Relaxed structures: Au2AgZn

In Au2AgZn, every Zn atom was replaced by Al, Cu or In. Each began in the structure of Au2AgZn, and the atoms and the lattice relaxed within its symmetry.

Au2AgZn (C2/m), relaxed in BEEF-vdW (VASP):
{"group": "C2/m", "cell": {"a": 9.512, "b": 3.815, "c": 4.404, "beta": 117.1}, "sites": [["Ag", "2a", 0, 0, 0], ["Au", "4i", 0.2319, 0, 0.7317], ["Zn", "2d", 0, 0.5, 0.5]]}

Au2AgZn (C2/m), relaxed in HSE06 (our DFT code):
{"group": "C2/m", "cell": {"a": 9.665, "b": 3.599, "c": 4.32, "beta": 116.41}, "sites": [["Ag", "2a", 0, 0, 0], ["Au", "4i", 0.2293, 0, 0.7292], ["Zn", "2d", 0, 0.5, 0.5]]}

Au2AgAl (started in Immm), unstable to distortion according to a learned potential, relaxed in BEEF-vdW (VASP) (doubtful: it relaxed to a cell whose proportions differ from the given one's by over 8%):
{"group": "C2/m", "cell": {"a": 9.584, "b": 3.727, "c": 4.5, "beta": 117.9}, "sites": [["Ag", "2a", 0, 0, 0], ["Al", "2d", 0, 0.5, 0.5], ["Au", "4i", 0.2244, 0, 0.7244]]}

Au2AgAl (started in Immm), unstable to distortion according to a learned potential, relaxed in HSE06 (our DFT code):
{"group": "C2/m", "cell": {"a": 9.272, "b": 3.777, "c": 4.362, "beta": 118.01}, "sites": [["Ag", "2a", 0, 0, 0], ["Al", "2d", 0, 0.5, 0.5], ["Au", "4i", 0.2283, 0, 0.7283]]}

Au2AgCu (Immm), relaxed in BEEF-vdW (VASP):
{"group": "Immm", "cell": {"a": 4.105, "b": 4.132, "c": 8.065}, "sites": [["Ag", "2a", 0, 0, 0], ["Au", "4j", 0, 0.5, 0.2493], ["Cu", "2c", 0, 0, 0.5]]}

Au2AgCu (started in Immm), relaxed in HSE06 (our DFT code):
{"group": "C2/m", "cell": {"a": 9.037, "b": 4.034, "c": 3.961, "beta": 115.83}, "sites": [["Ag", "2a", 0, 0, 0], ["Au", "4i", 0.2483, 0.5, 0.2485], ["Cu", "2d", 0, 0.5, 0.5]]}

Au2AgAl (C2/m), held on the lattice of Au2AgZn, relaxed in PBEsol (our DFT code):
{"group": "C2/m", "cell": {"a": 9.42, "b": 3.611, "c": 4.244, "beta": 116.41}, "sites": [["Ag", "2a", 0, 0, 0], ["Al", "2d", 0, 0.5, 0.5], ["Au", "4i", 0.2272, 0, 0.7271]]}

Au2AgAl (C2/m), held on the lattice of Au2AgZn, relaxed in BEEF-vdW (VASP):
{"group": "C2/m", "cell": {"a": 9.511, "b": 3.815, "c": 4.404, "beta": 117.09}, "sites": [["Ag", "2a", 0, 0, 0], ["Al", "2d", 0, 0.5, 0.5], ["Au", "4i", 0.2261, 0, 0.7258]]}

Au2AgAl (C2/m), held on the lattice of Au2AgZn, relaxed in HSE06 (our DFT code):
{"group": "C2/m", "cell": {"a": 9.667, "b": 3.6, "c": 4.318, "beta": 116.39}, "sites": [["Ag", "2a", 0, 0, 0], ["Al", "2d", 0, 0.5, 0.5], ["Au", "4i", 0.2234, 0, 0.7233]]}
